Relaxed structures: Ti2TaSb

One point defect at a time was put into Ti2TaSb: Sb vacancy; Ta-on-Sb antisite. The perfect cell has 32 atoms. Its lattice was held, and the atoms relaxed.

Ti2TaSb (P42/mmc), relaxed in r2SCAN:
{"group": "P4_2/mmc", "cell": {"a": 5.197, "c": 5.289}, "sites": [["Sb", "2d", 0, 0.5, 0.5], ["Ta", "2f", 0.5, 0.5, 0.25], ["Ti", "4l", 0, 0.2525, 0]]}

Ti2TaSb (P42/mmc), relaxed in PBEsol:
{"group": "P4_2/mmc", "cell": {"a": 5.152, "c": 5.254}, "sites": [["Sb", "2d", 0, 0.5, 0.5], ["Ta", "2f", 0.5, 0.5, 0.25], ["Ti", "4l", 0, 0.253, 0]]}

A neutral Sb vacancy in Ti2TaSb (P42/mmc), 32-atom cell, relaxed in r2SCAN:
{"group": "Immm", "cell": {"a": 10.395, "b": 10.395, "c": 10.577}, "sites": [["Sb", "2b", 0, 0.5, 0.5], ["Sb", "2c", 0, 0, 0.5], ["Sb", "2d", 0, 0.5, 0], ["Sb", "8k", 0.25, 0.25, 0.25], ["Ta", "8l", 0, 0.2481, 0.3729], ["Ta", "8l", 0, 0.2489, 0.1232], ["Ti", "8m", 0.122, 0, 0.2546], ["Ti", "8m", 0.1249, 0.5, 0.2518], ["Ti", "8n", 0.248, 0.372, 0], ["Ti", "8n", 0.2482, 0.1241, 0]]}

A neutral Sb vacancy in Ti2TaSb (P42/mmc), 32-atom cell, relaxed in PBEsol:
{"group": "Immm", "cell": {"a": 10.304, "b": 10.304, "c": 10.508}, "sites": [["Sb", "2b", 0, 0.5, 0.5], ["Sb", "2c", 0, 0, 0.5], ["Sb", "2d", 0, 0.5, 0], ["Sb", "8k", 0.25, 0.25, 0.25], ["Ta", "8l", 0, 0.2465, 0.1234], ["Ta", "8l", 0, 0.2491, 0.3731], ["Ti", "8m", 0.1224, 0, 0.2523], ["Ti", "8m", 0.1244, 0.5, 0.2512], ["Ti", "8n", 0.2471, 0.1244, 0], ["Ti", "8n", 0.2486, 0.3718, 0]]}

A neutral Ta-on-Sb antisite in Ti2TaSb (P42/mmc), 32-atom cell, relaxed in r2SCAN:
{"group": "Immm", "cell": {"a": 10.395, "b": 10.395, "c": 10.577}, "sites": [["Sb", "2b", 0, 0.5, 0.5], ["Sb", "2c", 0, 0, 0.5], ["Sb", "2d", 0, 0.5, 0], ["Sb", "8k", 0.25, 0.25, 0.25], ["Ta", "2a", 0, 0, 0], ["Ta", "8l", 0, 0.2431, 0.1239], ["Ta", "8l", 0, 0.2501, 0.3764], ["Ti", "8m", 0.1201, 0.5, 0.2513], ["Ti", "8m", 0.1258, 0, 0.244], ["Ti", "8n", 0.2451, 0.1266, 0], ["Ti", "8n", 0.2496, 0.1248, 0.5]]}

A neutral Ta-on-Sb antisite in Ti2TaSb (P42/mmc), 32-atom cell, relaxed in PBEsol:
{"group": "Immm", "cell": {"a": 10.304, "b": 10.304, "c": 10.508}, "sites": [["Sb", "2b", 0, 0.5, 0.5], ["Sb", "2c", 0, 0, 0.5], ["Sb", "2d", 0, 0.5, 0], ["Sb", "8k", 0.25, 0.25, 0.25], ["Ta", "2a", 0, 0, 0], ["Ta", "8l", 0, 0.2436, 0.124], ["Ta", "8l", 0, 0.2496, 0.3761], ["Ti", "8m", 0.12, 0.5, 0.2514], ["Ti", "8m", 0.1256, 0, 0.2446], ["Ti", "8n", 0.2455, 0.1268, 0], ["Ti", "8n", 0.25, 0.1249, 0.5]]}
